Relaxed structures: CsSrCO3F

Biaxial strain was applied to CsSrCO3F in the (11-20) plane. Positive strain is tensile. Indices refer to the conventional cell of the ordered crystal (P-6m2). The atoms and the rest of the lattice relaxed, so that the only stress is the imposed one.

CsSrCO3F (P-6m2), relaxed in HSE06 (VASP):
{"group": "P-6m2", "cell": {"a": 5.397, "c": 4.955}, "sites": [["C", "1f", "2/3", "1/3", 0.5], ["Cs", "1a", 0, 0, 0], ["F", "1c", "1/3", "2/3", 0], ["O", "3k", 0.3913, 0.1957, 0.5], ["Sr", "1d", "1/3", "2/3", 0.5]]}

CsSrCO3F (P-6m2), relaxed in PBEsol (GPAW):
{"group": "P-6m2", "cell": {"a": 5.331, "c": 4.893}, "sites": [["C", "1f", "2/3", "1/3", 0.5], ["Cs", "1a", 0, 0, 0], ["F", "1c", "1/3", "2/3", 0], ["O", "3k", 0.3865, 0.1932, 0.5], ["Sr", "1d", "1/3", "2/3", 0.5]]}

CsSrCO3F (P-6m2), -1% biaxial strain in the (11-20) plane, relaxed in HSE06 (VASP):
{"group": "Amm2", "cell": {"a": 4.906, "b": 5.439, "c": 9.254}, "sites": [["C", "2b", 0.5, 0, 0.6671], ["Cs", "2a", 0, 0, 0.9991], ["F", "2a", 0, 0, 0.333], ["O", "2b", 0.5, 0, 0.806], ["O", "4e", 0.5, 0.2049, 0.5975], ["Sr", "2b", 0.5, 0, 0.3331]]}

CsSrCO3F (P-6m2), -1% biaxial strain in the (11-20) plane, relaxed in PBEsol (GPAW):
{"group": "Amm2", "cell": {"a": 4.844, "b": 5.372, "c": 9.141}, "sites": [["C", "2b", 0.5, 0, 0.6671], ["Cs", "2a", 0, 0, 0.9992], ["F", "2a", 0, 0, 0.3332], ["O", "2b", 0.5, 0, 0.8083], ["O", "4e", 0.5, 0.2085, 0.5962], ["Sr", "2b", 0.5, 0, 0.333]]}

CsSrCO3F (P-6m2), -1% biaxial strain in the (11-20) plane, relaxed in r2SCAN (VASP):
{"group": "Amm2", "cell": {"a": 4.898, "b": 5.411, "c": 9.209}, "sites": [["C", "2b", 0.5, 0, 0.6671], ["Cs", "2a", 0, 0, 0.9992], ["F", "2a", 0, 0, 0.3334], ["O", "2b", 0.5, 0, 0.8073], ["O", "4e", 0.5, 0.207, 0.5967], ["Sr", "2b", 0.5, 0, 0.3329]]}

CsSrCO3F (P-6m2), -2% biaxial strain in the (11-20) plane, relaxed in HSE06 (VASP):
{"group": "Amm2", "cell": {"a": 4.856, "b": 5.483, "c": 9.16}, "sites": [["C", "2b", 0.5, 0, 0.6675], ["Cs", "2a", 0, 0, 0.9984], ["F", "2a", 0, 0, 0.3329], ["O", "2b", 0.5, 0, 0.8075], ["O", "4e", 0.5, 0.2033, 0.5971], ["Sr", "2b", 0.5, 0, 0.3328]]}

CsSrCO3F (P-6m2), -2% biaxial strain in the (11-20) plane, relaxed in PBEsol (GPAW):
{"group": "Amm2", "cell": {"a": 4.795, "b": 5.416, "c": 9.049}, "sites": [["C", "2b", 0.5, 0, 0.6674], ["Cs", "2a", 0, 0, 0.9986], ["F", "2a", 0, 0, 0.3334], ["O", "2b", 0.5, 0, 0.8098], ["O", "4e", 0.5, 0.2068, 0.5958], ["Sr", "2b", 0.5, 0, 0.3325]]}

CsSrCO3F (P-6m2), -2% biaxial strain in the (11-20) plane, relaxed in r2SCAN (VASP):
{"group": "Amm2", "cell": {"a": 4.848, "b": 5.455, "c": 9.116}, "sites": [["C", "2b", 0.5, 0, 0.6674], ["Cs", "2a", 0, 0, 0.9986], ["F", "2a", 0, 0, 0.3337], ["O", "2b", 0.5, 0, 0.8087], ["O", "4e", 0.5, 0.2054, 0.5963], ["Sr", "2b", 0.5, 0, 0.3324]]}

CsSrCO3F (P-6m2), -3% biaxial strain in the (11-20) plane, relaxed in HSE06 (VASP):
{"group": "Amm2", "cell": {"a": 4.807, "b": 5.531, "c": 9.067}, "sites": [["C", "2b", 0.5, 0, 0.6679], ["Cs", "2a", 0, 0, 0.9978], ["F", "2a", 0, 0, 0.333], ["O", "2b", 0.5, 0, 0.809], ["O", "4e", 0.5, 0.2015, 0.5967], ["Sr", "2b", 0.5, 0, 0.3323]]}

CsSrCO3F (P-6m2), -3% biaxial strain in the (11-20) plane, relaxed in PBEsol (GPAW):
{"group": "Amm2", "cell": {"a": 4.746, "b": 5.463, "c": 8.956}, "sites": [["C", "2b", 0.5, 0, 0.6676], ["Cs", "2a", 0, 0, 0.9982], ["F", "2a", 0, 0, 0.3339], ["O", "2b", 0.5, 0, 0.8113], ["O", "4e", 0.5, 0.205, 0.5952], ["Sr", "2b", 0.5, 0, 0.3318]]}

CsSrCO3F (P-6m2), -3% biaxial strain in the (11-20) plane, relaxed in r2SCAN (VASP):
{"group": "Amm2", "cell": {"a": 4.799, "b": 5.502, "c": 9.023}, "sites": [["C", "2b", 0.5, 0, 0.6676], ["Cs", "2a", 0, 0, 0.9981], ["F", "2a", 0, 0, 0.3344], ["O", "2b", 0.5, 0, 0.8102], ["O", "4e", 0.5, 0.2036, 0.5957], ["Sr", "2b", 0.5, 0, 0.3316]]}

CsSrCO3F (P-6m2), -3% biaxial strain in the (11-20) plane, other dimensions held, relaxed in HSE06 (VASP):
{"group": "Amm2", "cell": {"a": 4.807, "b": 5.397, "c": 9.067}, "sites": [["C", "2b", 0.5, 0, 0.6673], ["Cs", "2a", 0, 0, 0.9987], ["F", "2a", 0, 0, 0.3335], ["O", "2b", 0.5, 0, 0.8086], ["O", "4e", 0.5, 0.2062, 0.5963], ["Sr", "2b", 0.5, 0, 0.3325]]}

CsSrCO3F (P-6m2), -3% biaxial strain in the (11-20) plane, other dimensions held, relaxed in PBEsol (GPAW):
{"group": "Amm2", "cell": {"a": 4.746, "b": 5.331, "c": 8.956}, "sites": [["C", "2b", 0.5, 0, 0.6672], ["Cs", "2a", 0, 0, 0.999], ["F", "2a", 0, 0, 0.3341], ["O", "2b", 0.5, 0, 0.8109], ["O", "4e", 0.5, 0.2098, 0.595], ["Sr", "2b", 0.5, 0, 0.3322]]}

CsSrCO3F (P-6m2), -3% biaxial strain in the (11-20) plane, other dimensions held, relaxed in r2SCAN (VASP):
{"group": "Amm2", "cell": {"a": 4.799, "b": 5.371, "c": 9.023}, "sites": [["C", "2b", 0.5, 0, 0.6671], ["Cs", "2a", 0, 0, 0.9989], ["F", "2a", 0, 0, 0.3344], ["O", "2b", 0.5, 0, 0.8098], ["O", "4e", 0.5, 0.2082, 0.5955], ["Sr", "2b", 0.5, 0, 0.3321]]}
